Relaxed structures: LaPd2Ge2

Films of LaPd2Ge2 with (100) faces were cut to different thicknesses. Each has the bulk's composition, and bare surfaces. Indices refer to the conventional cell of the ordered crystal (I4/mmm). The in-plane lattice was held at the bulk's, and all atoms relaxed.

The (100) surface of LaPd2Ge2 (I4/mmm), 4.4 Å film, relaxed in PBE (GPAW):
10
Lattice="4.41 0 0 0 10.1935 0 0 0 15.2063" pbc="T T F"
Ge 2.205 1.327 6.261
Ge 2.205 8.867 6.261
Pd 0 2.426 6.727
Pd 0 7.767 6.727
La 2.205 5.097 6.922
La 0 0 8.285
Pd 2.205 2.67 8.48
Pd 2.205 7.523 8.48
Ge 0 3.77 8.945
Ge 0 6.424 8.945

The (100) surface of LaPd2Ge2 (I4/mmm), 6.6 Å film, relaxed in PBE (GPAW):
15
Lattice="4.41 0 0 0 10.1935 0 0 0 17.4126" pbc="T T F"
Ge 2.205 1.337 6.368
Ge 2.205 8.857 6.368
La 2.205 5.097 6.65
Pd 0 2.45 6.68
Pd 0 7.744 6.68
La 0 0 8.706
Pd 2.205 2.506 8.706
Ge 0 3.843 8.706
Ge 0 6.35 8.706
Pd 2.205 7.688 8.706
Pd 0 2.45 10.732
Pd 0 7.744 10.732
La 2.205 5.097 10.763
Ge 2.205 1.337 11.045
Ge 2.205 8.857 11.045

The (100) surface of LaPd2Ge2 (I4/mmm), 8.8 Å film, relaxed in PBE (GPAW):
20
Lattice="4.41 0 0 0 10.1935 0 0 0 19.619" pbc="T T F"
Ge 2.205 1.376 6.317
Ge 2.205 8.818 6.317
Pd 0 2.488 6.701
La 2.205 5.097 6.739
Pd 0 7.705 6.701
La 0 0 8.561
Pd 2.205 2.545 8.607
Pd 2.205 7.649 8.607
Ge 0 3.834 8.814
Ge 0 6.359 8.814
Ge 2.205 1.263 10.805
Ge 2.205 8.931 10.805
Pd 0 2.552 11.012
Pd 0 7.642 11.012
La 2.205 5.097 11.058
La 0 0 12.88
Pd 2.205 2.608 12.918
Pd 2.205 7.585 12.918
Ge 0 3.721 13.302
Ge 0 6.473 13.302
